Computed properties of Ca3HfZr2O9 (Cmmm)

This crystal was modelled from Pb3HfZr2O9 (Cmmm; itself made from PbZrO3 by substitution) by replacing Pb by Ca.

How was it computed?
We optimised the atoms and lattice with plane-wave PBEsol in GPAW, keeping the symmetry. We then ran LDA (VASP) on the result. For comparison we relaxed it with the machine-learned potential SevenNet-l3i5.

Computing times, on virtual CPUs of a shared server
Method | k-points | One run
PBEsol (GPAW) | 4×4×6 | 27 min on 8 CPUs
LDA (VASP) | 4×4×6 | not given
SevenNet-l3i5 | n/a | 1.1 s on 1 CPU
One run is the wall time to compute the 15-atom cell from scratch, at fixed geometry with those k-points, plus any analysis of its bands, orbitals and charges, which differs between methods.

A machine-learned potential finds that this structure, once disturbed, distorts and gains at least 114 meV per atom.

Where are the atoms?
The crystal is orthorhombic, Cmmm (No. 65), with a = 5.795 Å, b = 17.472 Å, c = 4.049 Å. Its sites are O 2d (0, 0, 1/2), 8p (0.240, 0.0849, 0), 4j (0, 0.3540, 1/2), 4e (1/4, 1/4, 0); Zr 4i (0, 0.3321, 0); Hf 2a (0, 0, 0); Ca 2c (0, 1/2, 1/2), 4j (0, 0.1449, 1/2). Zr has 6 O at 2.04 to 2.09 Å.

What does the calculation predict?
Property | Method and value
Band gap (eV) | LDA gives 3.35
Formation energy (eV/atom) | PBEsol gives −3.232, SevenNet-l3i5 gives −3.137
Volume per atom (Å³) | PBEsol gives 13.67, SevenNet-l3i5 gives 14.25
Harmonic-mean electron mass (m_e) | LDA gives 0.524

What is known of its stability?
At 0 K, SevenNet-l3i5 finds it unstable, with imaginary vibration at the zone centre (down to 170i cm⁻¹).